Crystal record: PbMnTe2 (P3m1)

PbMnTe2 was modelled from PbCdTe2 (P3m1; itself made from CdTe by substitution) by replacing Cd by Zn, then replacing Zn by Mn.

How was it computed?
VASP relaxed the cell in PBE+D3(BJ), with PBE PAW potentials (Mn_pv, Te, Pb_d), a 500 eV cutoff, Gaussian smearing of 0.02 eV. That geometry also served for TASK (GPAW). A copy was also relaxed with the machine-learned potential PET-OMat-S+D3(BJ).

Computing times, on virtual CPUs of a shared server
Method | k-points | One run
PBE+D3(BJ) (VASP) | 8×8×4 | not given
TASK (GPAW) | 8×8×4 | 1.9 min on 4 CPUs
PET-OMat-S+D3(BJ) | n/a | under 1 s on 1 CPU
One run is the wall time to compute the 4-atom cell from scratch, at fixed geometry with those k-points, plus any analysis of its bands, orbitals and charges, which differs between methods.

A machine-learned potential finds that this structure, once disturbed, distorts and gains at least 97 meV per atom. Spin-orbit coupling is left out of the properties listed below, though the crystal holds Pb and Te. The formation energy's elemental references include antiferromagnetic fcc Mn. Bulk PbMnTe2 was computed with parallel spins. At its relaxed geometry under PBE+D3(BJ), the lower of two antiparallel starts ends about 140 meV per magnetic atom lower, so the moment, gap and stability given are not the ground state's.

Where are the atoms?
Trigonal, P3m1 (No. 156), with a = 4.473 Å, c = 8.564 Å
Mn 1a (0, 0, 0.004)
Te 1a (0, 0, 0.322), 1b (1/3, 2/3, 0.910)
Pb 1b (1/3, 2/3, 0.514)

What does the calculation predict?
Property | Method and value
Band gap (eV) | PBE+D3(BJ) gives 0.07, TASK gives 1.14
Formation energy (eV/atom) | PBE+D3(BJ) gives −0.065, PET-OMat-S+D3(BJ) gives −0.078
Spin moment per atom (μB) | PBE+D3(BJ) gives 1.25, TASK gives 1.25
Volume per atom (Å³) | PBE+D3(BJ) gives 37.10, PET-OMat-S+D3(BJ) gives 36.74

The PBE+D3(BJ) gap is so narrow that the bands may be crossed or inverted.

What is known of its stability?
At 0 K, PET-OMat-S+D3(BJ) finds it unstable against strain.